Crystal record: Y4Co3NiSn2 (Cm)

Y4Co3NiSn2 was modelled from Y2Ni2Sn (Cmmm) by replacing 75% of the Ni by Co in an ordered pattern.

Method
r2SCAN: meta-GGA DFT, gave the structure
HSE06: hybrid DFT, at the r2SCAN geometry

Computing times, on virtual CPUs of a shared AMD EPYC server
Method | k-points | One run
r2SCAN | 6×6×5 | 5.2 min on 2 CPUs
r2SCAN (second run) | 6×6×5 | 3.1 min on 4 CPUs
HSE06 | 6×6×5 | 8.8 min on 12 CPUs
One run is the wall time to compute the 10-atom cell from scratch, at fixed geometry with those k-points, plus any analysis of its bands, orbitals and charges, which differs between methods.

r2SCAN tends to overstate a metal's moments. HSE06 tends to make a metal's bands too wide and its moments too large, so a GGA is often nearer to measurement. The density of states is a broadened average over interpolated bands, and can be 20% or more from the value at the Fermi level itself. Bulk Y4Co3NiSn2 was computed with parallel spins. At its relaxed geometry under PBEsol, the lower of two antiparallel starts ends within 15 meV per magnetic atom, so the true order is left open. That test may not hold for r2SCAN, which finds much larger moments.

Properties
Method | Formation energy (eV/atom) | Spin moment per atom (μB) | Volume per atom (Å³) | Density of states within 0.4 eV of E_F (states/eV per atom)
r2SCAN | −0.451 | 0.32 | 20.58 | 0.60
HSE06 | n/a | 0.38 | n/a | 0.39

It has no band gap in r2SCAN, and the states at the Fermi level are mainly Co d and Y d. It has none in HSE06 either. PBEsol in a DFT program disagrees on the density of states within 0.4 eV of E_F, giving 0.85 states/eV per atom.

Stability
At 0 K, the machine-learned potential PET-OMat-S finds no imaginary vibration in a supercell of 80 atoms. Its r2SCAN energy of mixing from Y2Ni2Sn and Y2Co2Sn in the Cmmm structure is +17 meV/atom.

Structure
data_Y4Co3NiSn2
_symmetry_space_group_name_H-M 'Cm'
_symmetry_Int_Tables_number 8
_cell_length_a 7.67
_cell_length_b 7.676
_cell_length_c 7.248
_cell_angle_alpha 90
_cell_angle_beta 105.33
_cell_angle_gamma 90
loop_
_atom_site_label
_atom_site_fract_x
_atom_site_fract_y
_atom_site_fract_z
Co1 0.8976 0 0.5916
Co2 0.3984 0 0.5932
Ni1 0.1001 0 0.399
Co3 0.6015 0 0.4069
Y1 0.3179 0.25 0.2711
Y2 0.183 0.2515 0.7322
Sn1 0.0002 0 0.0007
Sn2 0.5004 0 0.002